Relaxed structures: CoPSe

In CoPSe, every Co atom was replaced by Mg, Cu or Zn. Each began in the structure of CoPSe, and the atoms and the lattice relaxed within its symmetry.

CoPSe (Pmn21), relaxed in PBEsol (our DFT code):
{"group": "Pmn2_1", "cell": {"a": 3.453, "b": 4.547, "c": 5.517}, "sites": [["Co", "2a", 0, 0.2311, 0.9998], ["P", "2a", 0, 0.0362, 0.3662], ["Se", "2a", 0, 0.4524, 0.6206]]}

CoPSe (Pmn21), relaxed in vdW-DF2 (VASP):
{"group": "Pmn2_1", "cell": {"a": 3.61, "b": 4.818, "c": 5.798}, "sites": [["Co", "2a", 0, 0.2247, 0.0003], ["P", "2a", 0, 0.0411, 0.3694], ["Se", "2a", 0, 0.4465, 0.617]]}

CoPSe (Pmn21), relaxed in vdW-DF-cx (SIESTA):
{"group": "Pmn2_1", "cell": {"a": 3.463, "b": 4.665, "c": 5.596}, "sites": [["Co", "2a", 0, 0.2259, 0.0005], ["P", "2a", 0, 0.0365, 0.3655], ["Se", "2a", 0, 0.4496, 0.6207]]}

MgPSe (Pmn21), unstable to distortion according to a learned potential, relaxed in PBEsol (our DFT code):
{"group": "Pmn2_1", "cell": {"a": 3.411, "b": 5.475, "c": 6.598}, "sites": [["Mg", "2a", 0, 0.2419, 0.0023], ["P", "2a", 0, 0.0989, 0.3778], ["Se", "2a", 0, 0.3931, 0.6067]]}

MgPSe (Pmn21), unstable to distortion according to a learned potential, relaxed in vdW-DF2 (VASP):
{"group": "Pmn2_1", "cell": {"a": 3.669, "b": 5.578, "c": 6.748}, "sites": [["Mg", "2a", 0, 0.2363, 0.0039], ["P", "2a", 0, 0.0936, 0.38], ["Se", "2a", 0, 0.3997, 0.6028]]}

CuPSe (Pmn21), relaxed in PBEsol (our DFT code):
{"group": "Pmn2_1", "cell": {"a": 3.588, "b": 4.886, "c": 5.817}, "sites": [["Cu", "2a", 0, 0.217, 0.9982], ["P", "2a", 0, 0.0609, 0.3772], ["Se", "2a", 0, 0.4261, 0.6113]]}

CuPSe (Pmn21), relaxed in vdW-DF2 (VASP):
{"group": "Pmn2_1", "cell": {"a": 3.863, "b": 5.47, "c": 5.956}, "sites": [["Cu", "2a", 0, 0.1891, 0.9937], ["P", "2a", 0, 0.0702, 0.3828], ["Se", "2a", 0, 0.3973, 0.6102]]}

ZnPSe (Pmn21), relaxed in PBEsol (our DFT code):
{"group": "Pmn2_1", "cell": {"a": 3.581, "b": 5.128, "c": 6.144}, "sites": [["P", "2a", 0, 0.0791, 0.3803], ["Se", "2a", 0, 0.4145, 0.605], ["Zn", "2a", 0, 0.2112, 0.0014]]}

ZnPSe (Pmn21), relaxed in vdW-DF-cx (SIESTA):
{"group": "Pmn2_1", "cell": {"a": 3.614, "b": 5.194, "c": 6.282}, "sites": [["P", "2a", 0, 0.0781, 0.3787], ["Se", "2a", 0, 0.415, 0.6055], ["Zn", "2a", 0, 0.2136, 0.0024]]}

ZnPSe (Pmn21), held on the lattice of CoPSe, relaxed in r2SCAN (our DFT code):
{"group": "Pmn2_1", "cell": {"a": 3.477, "b": 4.606, "c": 5.568}, "sites": [["P", "2a", 0, 0.0712, 0.3784], ["Se", "2a", 0, 0.434, 0.6123], ["Zn", "2a", 0, 0.2145, 0.996]]}

ZnPSe (Pmn21), held on the lattice of CoPSe, relaxed in PBEsol (our DFT code):
{"group": "Pmn2_1", "cell": {"a": 3.453, "b": 4.547, "c": 5.517}, "sites": [["P", "2a", 0, 0.0706, 0.3769], ["Se", "2a", 0, 0.4391, 0.615], ["Zn", "2a", 0, 0.2127, 0.9948]]}

ZnPSe (Pmn21), held on the lattice of CoPSe, relaxed in vdW-DF2 (VASP):
{"group": "Pmn2_1", "cell": {"a": 3.61, "b": 4.819, "c": 5.798}, "sites": [["P", "2a", 0, 0.0743, 0.3801], ["Se", "2a", 0, 0.4314, 0.6102], ["Zn", "2a", 0, 0.2064, 0.9964]]}
